Relaxed structures: Sr4Al6O12Te

In Sr4Al6O12Te, every Sr atom was replaced by Ba or Pb. Each began in the structure of Sr4Al6O12Te, and the atoms and the lattice relaxed within its symmetry.

Sr4Al6O12Te (I-43m), unstable to distortion according to a learned potential, relaxed in HSE06 (VASP):
{"group": "I-43m", "cell": {"a": 9.397}, "sites": [["Al", "12d", 0, 0.25, 0.5], ["O", "24g", 0.0381, 0.3448, 0.3448], ["Sr", "8c", 0.2049, 0.2049, 0.7951], ["Te", "2a", 0, 0, 0]]}

Sr4Al6O12Te (I-43m), unstable to distortion according to a learned potential, relaxed in PBEsol (GPAW):
{"group": "I-43m", "cell": {"a": 9.411}, "sites": [["Al", "12d", 0, 0.25, 0.5], ["O", "24g", 0.0418, 0.3437, 0.3437], ["Sr", "8c", 0.2035, 0.2035, 0.7965], ["Te", "2a", 0, 0, 0]]}

Sr4Al6O12Te (I-43m), unstable to distortion according to a learned potential, relaxed in r2SCAN (VASP):
{"group": "I-43m", "cell": {"a": 9.397}, "sites": [["Al", "12d", 0, 0.25, 0.5], ["O", "24g", 0.0382, 0.3453, 0.3453], ["Sr", "8c", 0.2051, 0.2051, 0.7949], ["Te", "2a", 0, 0, 0]]}

Ba4Al6O12Te (I-43m), relaxed in PBEsol (GPAW):
{"group": "I-43m", "cell": {"a": 9.624}, "sites": [["Al", "12d", 0, 0.25, 0.5], ["Ba", "8c", 0.2084, 0.2084, 0.7916], ["O", "24g", 0.0188, 0.3438, 0.3438], ["Te", "2a", 0, 0, 0]]}

Pb4Al6O12Te (I-43m), relaxed in HSE06 (VASP):
{"group": "I-43m", "cell": {"a": 9.414}, "sites": [["Al", "12d", 0, 0.25, 0.5], ["O", "24g", 0.0441, 0.3484, 0.3484], ["Pb", "8c", 0.1986, 0.1986, 0.8014], ["Te", "2a", 0, 0, 0]]}

Pb4Al6O12Te (I-43m), relaxed in PBEsol (GPAW):
{"group": "I-43m", "cell": {"a": 9.423}, "sites": [["Al", "12d", 0, 0.25, 0.5], ["O", "24g", 0.0497, 0.3486, 0.3486], ["Pb", "8c", 0.1963, 0.1963, 0.8037], ["Te", "2a", 0, 0, 0]]}

Pb4Al6O12Te (I-43m), relaxed in r2SCAN (VASP):
{"group": "I-43m", "cell": {"a": 9.414}, "sites": [["Al", "12d", 0, 0.25, 0.5], ["O", "24g", 0.0429, 0.3482, 0.3482], ["Pb", "8c", 0.1995, 0.1995, 0.8005], ["Te", "2a", 0, 0, 0]]}

Ba4Al6O12Te (I-43m), held on the lattice of Sr4Al6O12Te, relaxed in HSE06 (VASP):
{"group": "I-43m", "cell": {"a": 9.397}, "sites": [["Al", "12d", 0, 0.25, 0.5], ["Ba", "8c", 0.2065, 0.2065, 0.7935], ["O", "24g", 0.0204, 0.3436, 0.3436], ["Te", "2a", 0, 0, 0]]}

Ba4Al6O12Te (I-43m), held on the lattice of Sr4Al6O12Te, relaxed in PBEsol (GPAW):
{"group": "I-43m", "cell": {"a": 9.411}, "sites": [["Al", "12d", 0, 0.25, 0.5], ["Ba", "8c", 0.2044, 0.2044, 0.7956], ["O", "24g", 0.0228, 0.3417, 0.3417], ["Te", "2a", 0, 0, 0]]}

Ba4Al6O12Te (I-43m), held on the lattice of Sr4Al6O12Te, relaxed in r2SCAN (VASP):
{"group": "I-43m", "cell": {"a": 9.401}, "sites": [["Al", "12d", 0, 0.25, 0.5], ["Ba", "8c", 0.2073, 0.2073, 0.7927], ["O", "24g", 0.0189, 0.3438, 0.3438], ["Te", "2a", 0, 0, 0]]}
